As3Al2N3P2 (Cm)

This crystal was built from In3Al2N3P2 (Cm; itself made from InN by substitution) by replacing In by As.

Structure relaxed by r2SCAN in the program VASP. Relaxed separately: PBEsol (VASP) and the machine-learned potential PET-OMat-S.

Computing times, on virtual CPUs of a shared Intel Xeon server
Method | k-points | One run
r2SCAN (VASP) | 8×6×8 | 5.5 min on 2 CPUs
PBEsol (VASP) | 8×6×8 | 4.6 min on 1 CPU
PET-OMat-S | n/a | under 1 s on 1 CPU
One run is the wall time to compute the 10-atom cell from scratch, at fixed geometry with those k-points, plus any analysis of its bands, orbitals and charges, which differs between methods.

An atom moved by 1.4 Å as the cell relaxed, so its bonds may not be those that it was built with. The cell's proportions changed by 31% as it relaxed. The formation energy's elemental references include orthorhombic P. The density of states is a broadened average over interpolated bands, and can be 20% or more from the value at the Fermi level itself.

The crystal is monoclinic (Cm). Its primitive cell in JSON:
{"lattice_angstrom": [[0.0, 3.2816, 0.0], [-1.7283, 0.0, 4.7608], [9.2746, -1.6408, 4.3994]], "species": ["N", "N", "N", "Al", "Al", "P", "P", "As", "As", "As"], "fractional": [[0.5063, 0.3105, 0.0125], [0.6588, 0.2636, 0.3177], [0.9062, 0.6598, 0.8124], [0.5832, 0.4886, 0.1664], [0.4188, 0.4916, 0.8376], [0.0885, 0.808, 0.1769], [0.333, 0.1941, 0.6659], [0.9913, 0.0768, 0.9826], [0.1874, 0.0744, 0.3748], [0.8265, 0.8826, 0.653]]}

At 0 K, PET-OMat-S finds no imaginary vibration in a supercell of 80 atoms.

Property | r2SCAN | PBEsol | PET-OMat-S
Formation energy (eV/atom) | −0.115 | −0.082 | −0.063
Volume per atom (Å³) | 16.98 | 16.63 | 17.44
Bulk modulus (GPa) | n/a | n/a | 42
Density of states at E_F (states/eV per atom) | 0.06 | 0.10 | n/a

It has no band gap in r2SCAN, and the states at the Fermi level are mainly P p and As p.